Crystal record: Fe14CoPt (I4/mmm)

This crystal was modelled from Fe7Co (P4/mmm) by replacing 50% of the Co by Ni in an ordered pattern, then replacing Ni by Pt.

How was it computed?
VASP relaxed the cell in PBEsol, with PBE PAW potentials (Fe, Co, Pt), a 500 eV cutoff, Gaussian smearing of 0.1 eV. That geometry also served for r2SCAN (VASP). A copy was also relaxed with the machine-learned potential MACE-MPA-0.

Computing times, on virtual CPUs of a shared Intel Xeon server
Method | k-points | One run
PBEsol (VASP) | 6×6×6 | not given
r2SCAN (VASP) | 6×6×6 | not given
SCAN+rVV10 (VASP) | 6×6×6 | not given
MACE-MPA-0 | n/a | under 1 s on 1 CPU
PBEsol+DMFT (w2dynamics) | 6×6×6 | 16 min on 16 CPUs
One run is the wall time to compute the 16-atom cell from scratch, at fixed geometry with those k-points, plus any analysis of its bands, orbitals and charges, which differs between methods. DMFT's k-points and times are for primitive cells, which can have fewer atoms, and one run covers its bands and all the iterations of its loop.

The spins were started parallel, and another order may lie lower.

Where are the atoms?
The crystal is tetragonal (I4/mmm). Its primitive cell in POSCAR format:
Fe14CoPt
1.0
-5.667 0 0
0 -5.667 0
2.8335 2.8335 5.675
Fe Pt Co
14 1 1
Direct
0 0 0
0.5 0.5 0
0.25 0.25 0.5
0.75 0.75 0.5
0.003 0.503 0.006
0.497 0.997 0.994
0.3796 0.8796 0.2448
0.8652 0.3652 0.2448
0.6348 0.1348 0.7552
0.1204 0.6204 0.7552
0.8652 0.8796 0.2448
0.3796 0.3652 0.2448
0.1204 0.1348 0.7552
0.6348 0.6204 0.7552
0.25 0.75 0.5
0.75 0.25 0.5

What is known of its stability?
At 0 K, MACE-MPA-0 finds no imaginary vibration in a supercell of 64 atoms.

What does the calculation predict?
Property | Method and value
Formation energy (eV/atom) | PBEsol gives −0.013, MACE-MPA-0 gives −0.019
Spin moment per atom (μB) | PBEsol gives 2.28, r2SCAN gives 2.44
Volume per atom (Å³) | PBEsol gives 11.39, MACE-MPA-0 gives 12.17
Bulk modulus (GPa) | MACE-MPA-0 gives 204

It has no band gap in PBEsol, and the states at the Fermi level are mainly Fe d. Dynamical mean-field theory (PBEsol+DMFT in w2dynamics; U = 7.3 eV and J = 0.88 eV on Co d; U = 6.6 eV and J = 0.82 eV on Fe d) describes the paramagnet at 600 K. Such results depend on U and J. The paramagnet is a bad metal, in which d electrons of Fe scatter too strongly to form quasiparticles, so it has no mass enhancement. It has unscreened d moments of up to 2.0 μB.